Relaxed structures: SnC

In SnC, one C atom in 18 (site 2 of 3) was replaced by B or N. All runs used one cell of 36 atoms, in which the atoms and the lattice relaxed.

SnC (P63mc), relaxed in r2SCAN+D3(BJ):
{"group": "P6_3mc", "cell": {"a": 3.556, "c": 17.433}, "sites": [["C", "2a", 0, 0, 0.3745], ["C", "2b", "1/3", "2/3", 0.208], ["C", "2b", "1/3", "2/3", 0.5415], ["Sn", "2a", 0, 0, 0.4997], ["Sn", "2b", "1/3", "2/3", 0.333], ["Sn", "2b", "1/3", "2/3", 0.6664]]}

B substituting for C (site 2 of 3) in SnC (P63mc), 1 in 18, relaxed in r2SCAN:
{"group": "P31m", "cell": {"a": 6.195, "c": 17.547}, "sites": [["B", "1a", 0, 0, 0.2915], ["C", "1a", 0, 0, 0.9582], ["C", "2b", "1/3", "2/3", 0.2924], ["C", "2b", "1/3", "2/3", 0.9574], ["C", "3c", 0, 0.333, 0.6264], ["C", "3c", 0, 0.3353, 0.1238], ["C", "3c", 0, 0.6641, 0.4602], ["C", "3c", 0, 0.6668, 0.792], ["Sn", "1a", 0, 0, 0.1653], ["Sn", "1a", 0, 0, 0.8335], ["Sn", "2b", "1/3", "2/3", 0.1669], ["Sn", "2b", "1/3", "2/3", 0.833], ["Sn", "3c", 0, 0.3322, 0.501], ["Sn", "3c", 0, 0.3345, 0.9994], ["Sn", "3c", 0, 0.6643, 0.3346], ["Sn", "3c", 0, 0.6666, 0.6671]]}

B substituting for C (site 2 of 3) in SnC (P63mc), 1 in 18, relaxed in PBE:
{"group": "P31m", "cell": {"a": 6.242, "c": 17.675}, "sites": [["B", "1a", 0, 0, 0.7085], ["C", "1a", 0, 0, 0.0417], ["C", "2b", "1/3", "2/3", 0.0425], ["C", "2b", "1/3", "2/3", 0.7076], ["C", "3c", 0, 0.333, 0.3736], ["C", "3c", 0, 0.3352, 0.8761], ["C", "3c", 0, 0.6642, 0.5399], ["C", "3c", 0, 0.6668, 0.208], ["Sn", "1a", 0, 0, 0.1665], ["Sn", "1a", 0, 0, 0.8345], ["Sn", "2b", "1/3", "2/3", 0.167], ["Sn", "2b", "1/3", "2/3", 0.833], ["Sn", "3c", 0, 0.3322, 0.4991], ["Sn", "3c", 0, 0.3344, 0.0006], ["Sn", "3c", 0, 0.6645, 0.6655], ["Sn", "3c", 0, 0.6666, 0.3329]]}

B substituting for C (site 2 of 3) in SnC (P63mc), 1 in 18, relaxed in r2SCAN+D3(BJ):
{"group": "P31m", "cell": {"a": 6.174, "c": 17.488}, "sites": [["B", "1a", 0, 0, 0.2915], ["C", "1a", 0, 0, 0.9582], ["C", "2b", "1/3", "2/3", 0.2924], ["C", "2b", "1/3", "2/3", 0.9574], ["C", "3c", 0, 0.333, 0.6264], ["C", "3c", 0, 0.3353, 0.1238], ["C", "3c", 0, 0.6642, 0.4602], ["C", "3c", 0, 0.6668, 0.792], ["Sn", "1a", 0, 0, 0.1653], ["Sn", "1a", 0, 0, 0.8335], ["Sn", "2b", "1/3", "2/3", 0.167], ["Sn", "2b", "1/3", "2/3", 0.833], ["Sn", "3c", 0, 0.3322, 0.501], ["Sn", "3c", 0, 0.3345, 0.9994], ["Sn", "3c", 0, 0.6644, 0.3346], ["Sn", "3c", 0, 0.6666, 0.6671]]}

N substituting for C (site 2 of 3) in SnC (P63mc), 1 in 18, spin-polarized, relaxed in r2SCAN:
{"group": "P31m", "cell": {"a": 6.183, "c": 17.515}, "sites": [["C", "1a", 0, 0, 0.9585], ["C", "2b", "1/3", "2/3", 0.2917], ["C", "2b", "1/3", "2/3", 0.9585], ["C", "3c", 0, 0.3333, 0.1256], ["C", "3c", 0, 0.3333, 0.6255], ["C", "3c", 0, 0.6666, 0.792], ["C", "3c", 0, 0.6672, 0.4585], ["N", "1a", 0, 0, 0.2918], ["Sn", "1a", 0, 0, 0.1661], ["Sn", "1a", 0, 0, 0.8334], ["Sn", "2b", "1/3", "2/3", 0.1668], ["Sn", "2b", "1/3", "2/3", 0.8335], ["Sn", "3c", 0, 0.3334, 0.5005], ["Sn", "3c", 0, 0.3335, 0], ["Sn", "3c", 0, 0.6646, 0.3341], ["Sn", "3c", 0, 0.6668, 0.6671]]}

N substituting for C (site 2 of 3) in SnC (P63mc), 1 in 18, spin-polarized, relaxed in PBE:
{"group": "P31m", "cell": {"a": 6.233, "c": 17.649}, "sites": [["C", "1a", 0, 0, 0.9585], ["C", "2b", "1/3", "2/3", 0.2917], ["C", "2b", "1/3", "2/3", 0.9585], ["C", "3c", 0, 0.3329, 0.4586], ["C", "3c", 0, 0.3334, 0.792], ["C", "3c", 0, 0.6666, 0.1256], ["C", "3c", 0, "2/3", 0.6255], ["N", "1a", 0, 0, 0.2919], ["Sn", "1a", 0, 0, 0.1658], ["Sn", "1a", 0, 0, 0.8334], ["Sn", "2b", "1/3", "2/3", 0.1668], ["Sn", "2b", "1/3", "2/3", 0.8335], ["Sn", "3c", 0, 0.3332, 0.6671], ["Sn", "3c", 0, 0.336, 0.3343], ["Sn", "3c", 0, 0.6665, 0.9999], ["Sn", "3c", 0, 0.6666, 0.5005]]}

N substituting for C (site 2 of 3) in SnC (P63mc), 1 in 18, spin-polarized, relaxed in r2SCAN+D3(BJ):
{"group": "P31m", "cell": {"a": 6.16, "c": 17.447}, "sites": [["C", "1a", 0, 0, 0.9586], ["C", "2b", "1/3", "2/3", 0.2916], ["C", "2b", "1/3", "2/3", 0.9586], ["C", "3c", 0, 0.3332, 0.1257], ["C", "3c", 0, 0.3333, 0.6254], ["C", "3c", 0, 0.6665, 0.792], ["C", "3c", 0, 0.6673, 0.4584], ["N", "1a", 0, 0, 0.292], ["Sn", "1a", 0, 0, 0.1661], ["Sn", "1a", 0, 0, 0.8335], ["Sn", "2b", "1/3", "2/3", 0.1668], ["Sn", "2b", "1/3", "2/3", 0.8336], ["Sn", "3c", 0, 0.3334, 0.5004], ["Sn", "3c", 0, 0.3334, 0.0001], ["Sn", "3c", 0, 0.664, 0.3342], ["Sn", "3c", 0, 0.6668, 0.667]]}
